Relaxed structures: TiV3O8

In TiV3O8, one O atom in 16 (site 3 of 3) was replaced by N, P or Cl. All runs used one cell of 24 atoms, in which the atoms and the lattice relaxed.

TiV3O8 (Cmmm), spin-polarized, relaxed in r2SCAN:
{"group": "Cmmm", "cell": {"a": 6.419, "b": 6.452, "c": 5.735}, "sites": [["O", "4i", 0, 0.297, 0], ["O", "4j", 0, 0.3075, 0.5], ["O", "8o", 0.2003, 0, 0.2444], ["Ti", "2d", 0, 0, 0.5], ["V", "2a", 0, 0, 0], ["V", "4l", 0, 0.5, 0.2431]]}

N substituting for O (site 3 of 3) in TiV3O8 (Cmmm), 1 in 16, spin-polarized, relaxed in r2SCAN:
{"group": "Imm2", "cell": {"a": 6.39, "b": 11.496, "c": 6.64}, "sites": [["N", "2a", 0, 0, 0.3114], ["O", "2a", 0, 0, 0.6895], ["O", "2b", 0, 0.5, 0.308], ["O", "2b", 0, 0.5, 0.7064], ["O", "4d", 0, 0.2462, 0.3201], ["O", "4d", 0, 0.2527, 0.7085], ["O", "8e", 0.1975, 0.372, 0.0091], ["O", "8e", 0.1985, 0.1271, 0.9989], ["Ti", "2a", 0, 0, 0.9662], ["Ti", "2b", 0, 0.5, 0.0254], ["V", "4d", 0, 0.1237, 0.4711], ["V", "4d", 0, 0.2504, 0.9684], ["V", "4d", 0, 0.382, 0.5125]]}

N substituting for O (site 3 of 3) in TiV3O8 (Cmmm), 1 in 16, spin-polarized, relaxed in PBEsol:
{"group": "Imm2", "cell": {"a": 6.391, "b": 11.39, "c": 6.561}, "sites": [["N", "2a", 0, 0, 0.6901], ["O", "2a", 0, 0, 0.3082], ["O", "2b", 0, 0.5, 0.2937], ["O", "2b", 0, 0.5, 0.6906], ["O", "4d", 0, 0.2475, 0.6864], ["O", "4d", 0, 0.2534, 0.2939], ["O", "8e", 0.1991, 0.3719, 0.9921], ["O", "8e", 0.2003, 0.1287, 0.0002], ["Ti", "2a", 0, 0, 0.0279], ["Ti", "2b", 0, 0.5, 0.9822], ["V", "4d", 0, 0.1244, 0.5266], ["V", "4d", 0, 0.2494, 0.0232], ["V", "4d", 0, 0.3804, 0.4889]]}

P substituting for O (site 3 of 3) in TiV3O8 (Cmmm), 1 in 16, spin-polarized, relaxed in r2SCAN:
{"group": "Imm2", "cell": {"a": 6.299, "b": 11.486, "c": 7.495}, "sites": [["O", "2a", 0, 0, 0.3204], ["O", "2b", 0, 0.5, 0.3154], ["O", "2b", 0, 0.5, 0.6787], ["O", "4d", 0, 0.2449, 0.6428], ["O", "4d", 0, 0.2639, 0.2886], ["O", "8e", 0.1936, 0.3734, 0.9777], ["O", "8e", 0.1952, 0.1276, 0.022], ["P", "2a", 0, 0, 0.7234], ["Ti", "2a", 0, 0, 0.076], ["Ti", "2b", 0, 0.5, 0.9177], ["V", "4d", 0, 0.1292, 0.5088], ["V", "4d", 0, 0.2545, 0.0624], ["V", "4d", 0, 0.3845, 0.4824]]}

P substituting for O (site 3 of 3) in TiV3O8 (Cmmm), 1 in 16, spin-polarized, relaxed in PBEsol:
{"group": "Imm2", "cell": {"a": 6.318, "b": 11.353, "c": 7.355}, "sites": [["O", "2a", 0, 0, 0.6802], ["O", "2b", 0, 0.5, 0.322], ["O", "2b", 0, 0.5, 0.6874], ["O", "4d", 0, 0.2476, 0.3486], ["O", "4d", 0, 0.2636, 0.7103], ["O", "8e", 0.1936, 0.3726, 0.0191], ["O", "8e", 0.1969, 0.1295, 0.9823], ["P", "2a", 0, 0, 0.2749], ["Ti", "2a", 0, 0, 0.9286], ["Ti", "2b", 0, 0.5, 0.0757], ["V", "4d", 0, 0.1315, 0.4918], ["V", "4d", 0, 0.2534, 0.9441], ["V", "4d", 0, 0.3827, 0.5179]]}

Cl substituting for O (site 3 of 3) in TiV3O8 (Cmmm), 1 in 16, spin-polarized, relaxed in r2SCAN:
{"group": "Imm2", "cell": {"a": 6.332, "b": 11.639, "c": 6.947}, "sites": [["Cl", "2a", 0, 0, 0.2882], ["O", "2a", 0, 0, 0.6818], ["O", "2b", 0, 0.5, 0.3212], ["O", "2b", 0, 0.5, 0.6899], ["O", "4d", 0, 0.2484, 0.3035], ["O", "4d", 0, 0.2535, 0.6979], ["O", "8e", 0.1955, 0.3738, 0.0077], ["O", "8e", 0.1977, 0.1287, 0.9896], ["Ti", "2a", 0, 0, 0.9414], ["Ti", "2b", 0, 0.5, 0.9573], ["V", "4d", 0, 0.1469, 0.5295], ["V", "4d", 0, 0.2505, 0.0456], ["V", "4d", 0, 0.3783, 0.4891]]}

Cl substituting for O (site 3 of 3) in TiV3O8 (Cmmm), 1 in 16, spin-polarized, relaxed in PBEsol:
{"group": "Imm2", "cell": {"a": 6.339, "b": 11.594, "c": 6.697}, "sites": [["Cl", "2a", 0, 0, 0.2889], ["O", "2a", 0, 0, 0.6736], ["O", "2b", 0, 0.5, 0.3098], ["O", "2b", 0, 0.5, 0.6968], ["O", "4d", 0, 0.2496, 0.3032], ["O", "4d", 0, 0.2594, 0.7095], ["O", "8e", 0.1994, 0.1286, 0.9883], ["O", "8e", 0.2017, 0.3732, 0.0126], ["Ti", "2a", 0, 0, 0.9391], ["Ti", "2b", 0, 0.5, 0.9966], ["V", "4d", 0, 0.1511, 0.5189], ["V", "4d", 0, 0.25, 0.0151], ["V", "4d", 0, 0.3795, 0.499]]}
